Tetragonal NaLiMnBr4 from first principles

This crystal was built from NaLiMnI4 (I-4) by replacing I by Br. Relaxed with PBEsol (GPAW) in place of PBEsol (our DFT code), this cell has proportions that differ by 3%, so its geometry is uncertain.

Method
r2SCAN: meta-GGA DFT (our DFT code), gave the structure
HSE06: hybrid DFT (our DFT code), relaxed for itself
PBEsol: plane-wave DFT (our DFT code), relaxed for itself

Computing times, on virtual CPUs of a shared AMD EPYC server
Method | k-points | One run
r2SCAN (our DFT code) | 5×5×5 | 80 s on 1 CPU
PBEsol (our DFT code) | 5×5×5 | 50 s on 1 CPU
HSE06 (our DFT code) | 3×3×3 | 1.9 min on 1 CPU
PBEsol+DMFT (w2dynamics) | 6×6×6 | not given
One run is the wall time to compute the 7-atom cell from scratch, at fixed geometry with those k-points, plus any analysis of its bands, orbitals and charges, which differs between methods. Semilocal runs correct the energies, forces and stresses of HSE06 (our DFT code) for a coarse k-mesh, and a single run's time leaves them out. DMFT's k-points and times are for primitive cells, which can have fewer atoms, and one run covers its bands and all the iterations of its loop.

The formation energy's elemental references include the Br2 molecule and antiferromagnetic fcc Mn. The HSE06 k-mesh is coarse, which can put its gap about 0.05 eV off. Bulk NaLiMnBr4 was computed with parallel spins. At its relaxed geometry under PBEsol, the lower of two antiparallel starts ends within 15 meV per magnetic atom, so the true order is left open.

Properties
Band gap (eV): r2SCAN gives 3.75, HSE06 gives 4.87, PBEsol gives 2.45
Formation energy (eV/atom): r2SCAN gives −1.601, HSE06 gives −1.552, PBEsol gives −1.267
Spin moment per atom (μB): r2SCAN gives 0.71, HSE06 gives 0.71, PBEsol gives 0.71
Volume per atom (Å³): r2SCAN gives 32.32, HSE06 gives 33.85, PBEsol gives 31.60
Bulk modulus (GPa): r2SCAN gives 8, HSE06 gives 8, PBEsol gives 7
Harmonic-mean electron mass (m_e): HSE06 gives 0.402

In r2SCAN the valence edge is mainly Br p and Mn d; the conduction edge is mainly Mn d. r2SCAN+rVV10 in our DFT code has no result, as it relaxes the crystal to another structure. Dynamical mean-field theory (PBEsol+DMFT in w2dynamics; U = 6.8 eV and J = 0.76 eV on Mn d; a static U of 3 eV on Br p) describes the paramagnet at 600 K. Such results depend on U and J, and a gap is typically 0.6 eV off. The paramagnet is an insulator, whose states are 41% Mn d just below the gap and 43% just above. It has a gap of about 4.6 eV and unscreened d moments of up to 4.9 μB.

Stability
At 0 K, PBEsol finds no imaginary vibration at the zone centre.

Structure
The crystal is tetragonal (I-4). Its primitive cell in extended XYZ format, in Å:
7
Lattice="3.2715 -3.2715 5.2841 -3.2715 3.2715 5.2841 -3.2715 -3.2715 -5.2841" pbc="T T T"
Li 0 0 5.284
Na 0 0 0
Mn -3.271 0 2.642
Br -1.622 1.39 3.917
Br -1.881 -1.649 1.367
Br -1.649 -4.662 -1.367
Br -1.39 -1.622 6.651